Relaxed structures: Ti3W4

A uniaxial stress strained Ti3W4 along [001]. Positive strain is tensile. Indices refer to the conventional cell of the ordered crystal (Fmmm). On the cubic axes of the simpler crystal in which Ti and W aren't told apart, [001] is of the type <110>. The atoms and the rest of the lattice relaxed, so that the only stress is the imposed one.

Ti3W4 (Fmmm), -1.6% uniaxial strain along [001], relaxed in PBE (VASP):
{"group": "Fmmm", "cell": {"a": 3.185, "b": 4.575, "c": 31.298}, "sites": [["Ti", "4a", 0, 0, 0], ["Ti", "8i", 0, 0, 0.2888], ["W", "8i", 0, 0, 0.141], ["W", "8i", 0, 0, 0.4289]]}

Ti3W4 (Fmmm), -0.8% uniaxial strain along [001], relaxed in PBE (VASP):
{"group": "Fmmm", "cell": {"a": 3.176, "b": 4.564, "c": 31.552}, "sites": [["Ti", "4a", 0, 0, 0], ["Ti", "8i", 0, 0, 0.2889], ["W", "8i", 0, 0, 0.1409], ["W", "8i", 0, 0, 0.4289]]}

Ti3W4 (Fmmm), +0.8% uniaxial strain along [001], relaxed in PBE (VASP):
{"group": "Fmmm", "cell": {"a": 3.158, "b": 4.544, "c": 32.061}, "sites": [["Ti", "4a", 0, 0, 0], ["Ti", "8i", 0, 0, 0.2891], ["W", "8i", 0, 0, 0.1406], ["W", "8i", 0, 0, 0.4289]]}

Ti3W4 (Fmmm), +1.6% uniaxial strain along [001], relaxed in PBE (VASP):
{"group": "Fmmm", "cell": {"a": 3.149, "b": 4.534, "c": 32.316}, "sites": [["Ti", "4a", 0, 0, 0], ["Ti", "8i", 0, 0, 0.2892], ["W", "8i", 0, 0, 0.1405], ["W", "8i", 0, 0, 0.429]]}

Ti3W4 (Fmmm), +1.6% uniaxial strain along [001], other dimensions held, relaxed in PBE (VASP):
{"group": "Fmmm", "cell": {"a": 3.167, "b": 4.554, "c": 32.316}, "sites": [["Ti", "4a", 0, 0, 0], ["Ti", "8i", 0, 0, 0.2895], ["W", "8i", 0, 0, 0.1403], ["W", "8i", 0, 0, 0.429]]}
